Trigonal RbCsPtF6 from first principles

This crystal was built from RbNaPtF6 (P312) by replacing Na by Cs.

HSE06: hybrid DFT (our DFT code), gave the structure
r2SCAN: meta-GGA DFT (our DFT code), relaxed for itself
r2SCAN+SOC: meta-GGA DFT (our DFT code), relaxed for itself

Computing times, on virtual CPUs of a shared Intel Xeon server
Method | k-points | One run
HSE06 (our DFT code) | 5×5×5 | 2.7 min on 4 CPUs
r2SCAN (our DFT code) | 5×5×5 | 2.2 min on 1 CPU
r2SCAN+SOC (our DFT code) | 5×5×5 | 2.6 min on 2 CPUs
DD-RSH-CAM (our DFT code) | 3×3×3 | 2.6 min on 1 CPU
One run is the wall time to compute the 9-atom cell from scratch, at fixed geometry with those k-points, plus any analysis of its bands, orbitals and charges, which differs between methods. One run of DD-RSH-CAM (our DFT code) leaves out the run for its permittivity.

The cell's proportions changed by 27% as it relaxed. A machine-learned potential finds that this structure, once disturbed, distorts and gains at least 65 meV per atom.

The crystal is trigonal (P312). Its primitive cell in POSCAR format:
RbCsPtF6
1.0
6.7036 0 0
-3.3518 5.8055 0
0 0 5.365
F Cs Rb Pt
6 1 1 1
Direct
0.4253 0.1002 0.707
0.8998 0.3251 0.707
0.6749 0.5747 0.707
0.8998 0.5747 0.293
0.6749 0.1002 0.293
0.4253 0.3251 0.293
0.3333 0.6667 0.5
0 0 0
0.6667 0.3333 0.5

Property | Method and value
Band gap (eV) | HSE06 gives 4.99, r2SCAN gives 3.20, r2SCAN+SOC gives 2.96
Formation energy (eV/atom) | HSE06 gives −2.210, r2SCAN gives −2.295, r2SCAN+SOC gives −2.310
Volume per atom (Å³) | HSE06 gives 23.20, r2SCAN gives 22.04, r2SCAN+SOC gives 22.05
Harmonic-mean electron mass (m_e) | r2SCAN gives 3.470, r2SCAN+SOC gives 3.553

In HSE06 the gap is nearly direct. The hybrid DD-RSH-CAM in our DFT code disagrees on the band gap, giving 10.01 eV. The Bethe-Salpeter method HSE06+BSE in the program VASP has no result, as its attraction between an electron and a hole came out nearly as large as the gap, or larger.

At 0 K, HSE06 finds it unstable, with imaginary vibration at the zone centre (down to 40i cm⁻¹).